Crystal record: Nb2S3Se (P3m1)

This crystal was derived from W2S3Se (P3m1; itself made from WS2 by substitution) by replacing W by Nb.

Method
PBE+D3(BJ): plane-wave DFT (VASP), gave the structure

Computing times, on virtual CPUs of a shared server
Method | k-points | One run
PBE+D3(BJ) (VASP) | 15×15×3 | 2.4 min on 1 CPU
One run is the wall time to compute the 6-atom cell from scratch, at fixed geometry with those k-points, plus any analysis of its bands, orbitals and charges, which differs between methods.

The density of states is a broadened average over interpolated bands, and can be 20% or more from the value at the Fermi level itself. The formation energy's elemental references include the S8 molecule.

Properties
Method | Formation energy (eV/atom) | Volume per atom (Å³) | Density of states at E_F (states/eV per atom)
PBE+D3(BJ) | −1.082 | 19.34 | 0.88

It has no band gap in PBE+D3(BJ), and the states at the Fermi level are mainly Nb d. The tight-binding model GFN1-xTB disagrees on the density of states at E_F, giving 1.48 states/eV per atom.

Structure
Trigonal, P3m1 (No. 156), with a = 3.332 Å, c = 12.068 Å
S 1a (0, 0, 0.6174), 1a (0, 0, 0.8747), 1b (1/3, 2/3, 0.3861)
Se 1b (1/3, 2/3, 0.1156)
Nb 1a (0, 0, 0.2603), 1b (1/3, 2/3, 0.7459)